Relaxed structures: Cu2WS4

Sheets with different numbers of (001) layers were taken from layered Cu2WS4, stacked as in the bulk. Indices refer to the conventional cell of the ordered crystal (I-42m). Each sheet stands free in vacuum, and its atoms and in-plane lattice relaxed.

Cu2WS4 (I-42m), relaxed in PBE+D3(BJ) (VASP):
{"group": "I-42m", "cell": {"a": 5.395, "c": 9.812}, "sites": [["Cu", "4c", 0, 0.5, 0], ["S", "8i", 0.2395, 0.2395, 0.8677], ["W", "2a", 0, 0, 0]]}

A sheet of Cu2WS4 (I-42m), 1 layer, relaxed in PBE+D3(BJ) (VASP):
7
Lattice="5.3946 0 0 0 5.3946 0 0 0 15.5957" pbc="T T F"
S 4.105 1.289 6.49
S 1.289 4.105 6.49
W 0 0 7.798
Cu 2.697 0 7.798
Cu 0 2.697 7.798
S 1.289 1.289 9.105
S 4.105 4.105 9.105

A sheet of Cu2WS4 (I-42m), 1 layer, relaxed in LDA (SIESTA):
7
Lattice="5.3308 0 0 0 5.3308 0 0 0 15.5957" pbc="T T F"
S 4.052 1.279 6.499
S 1.279 4.052 6.499
W 0 0 7.798
Cu 2.665 0 7.798
Cu 0 2.665 7.798
S 1.279 1.279 9.096
S 4.052 4.052 9.096

A sheet of Cu2WS4 (I-42m), 2 layers, relaxed in PBE+D3(BJ) (VASP):
14
Lattice="5.3928 0 0 0 5.3928 0 0 0 20.5008" pbc="T T F"
S 4.097 1.296 6.466
S 1.296 4.097 6.466
W 0 0 7.758
Cu 2.696 0 7.781
Cu 0 2.696 7.781
S 1.285 1.285 9.074
S 4.108 4.108 9.074
S 3.981 1.412 11.426
S 1.412 3.981 11.426
Cu 2.696 0 12.72
Cu 0 2.696 12.72
W 2.696 2.696 12.743
S 1.401 1.401 14.035
S 3.992 3.992 14.035

A sheet of Cu2WS4 (I-42m), 2 layers, relaxed in LDA (SIESTA):
14
Lattice="5.3355 0 0 0 5.3355 0 0 0 20.5008" pbc="T T F"
S 4.049 1.286 6.564
S 1.286 4.049 6.564
W 0 0 7.846
Cu 2.668 0 7.868
Cu 0 2.668 7.868
S 1.272 1.272 9.161
S 4.064 4.064 9.161
S 3.94 1.396 11.34
S 1.396 3.94 11.34
Cu 2.668 0 12.633
Cu 0 2.668 12.633
W 2.668 2.668 12.655
S 1.382 1.382 13.937
S 3.954 3.954 13.937

A sheet of Cu2WS4 (I-42m), 3 layers, relaxed in PBE+D3(BJ) (VASP):
21
Lattice="5.3951 0 0 0 5.3951 0 0 0 25.406" pbc="T T F"
S 4.099 1.296 6.478
S 1.296 4.099 6.478
W 0 0 7.77
Cu 2.698 0 7.794
Cu 0 2.698 7.794
S 1.285 1.285 9.086
S 4.11 4.11 9.086
S 3.99 1.405 11.405
S 1.405 3.99 11.405
Cu 2.698 0 12.703
Cu 0 2.698 12.703
W 2.698 2.698 12.703
S 1.405 1.405 14.001
S 3.99 3.99 14.001
S 4.11 1.285 16.32
S 1.285 4.11 16.32
W 0 0 17.636
Cu 2.698 0 17.612
Cu 0 2.698 17.612
S 1.296 1.296 18.928
S 4.099 4.099 18.928

A sheet of Cu2WS4 (I-42m), 3 layers, relaxed in LDA (SIESTA):
21
Lattice="5.3364 0 0 0 5.3364 0 0 0 25.406" pbc="T T F"
S 4.05 1.286 6.61
S 1.286 4.05 6.61
W 0 0 7.892
Cu 2.668 0 7.915
Cu 0 2.668 7.915
S 1.272 1.272 9.207
S 4.065 4.065 9.207
S 3.947 1.389 11.403
S 1.389 3.947 11.403
Cu 2.668 0 12.703
Cu 0 2.668 12.703
W 2.668 2.668 12.703
S 1.389 1.389 14.003
S 3.947 3.947 14.003
S 4.065 1.272 16.199
S 1.272 4.065 16.199
W 0 0 17.514
Cu 2.668 0 17.491
Cu 0 2.668 17.491
S 1.286 1.286 18.796
S 4.05 4.05 18.796
